Relaxed structures: CoSi

In CoSi, every Co atom was replaced by Pd or Pt. Each began in the structure of CoSi, and the atoms and the lattice relaxed within its symmetry.

PdSi (P213), held on the lattice of CoSi, relaxed in PBEsol (GPAW):
{"group": "P2_13", "cell": {"a": 4.399}, "sites": [["Pd", "4a", 0.1556, 0.1556, 0.1556], ["Si", "4a", 0.1525, 0.3475, 0.6525]]}
